Relaxed structures: MgCdZn2S4

In MgCdZn2S4, every S atom was replaced by Se or Te. Each began in the structure of MgCdZn2S4, and the atoms and the lattice relaxed within its symmetry.

MgCdZn2Se4 (Pm), held on the lattice of MgCdZn2S4, relaxed in PBE (VASP):
{"group": "Pm", "cell": {"a": 5.613, "b": 3.967, "c": 7.993, "beta": 90.02}, "sites": [["Cd", "1a", 0.9958, 0, 0.0062], ["Mg", "1b", 0.4991, 0.5, 0.7391], ["Se", "1a", 0.7329, 0, 0.2657], ["Se", "1a", 0.7549, 0, 0.7357], ["Se", "1b", 0.2348, 0.5, 0.4926], ["Se", "1b", 0.2828, 0.5, 0.0056], ["Zn", "1a", 0.0011, 0, 0.495], ["Zn", "1b", 0.4986, 0.5, 0.2602]]}
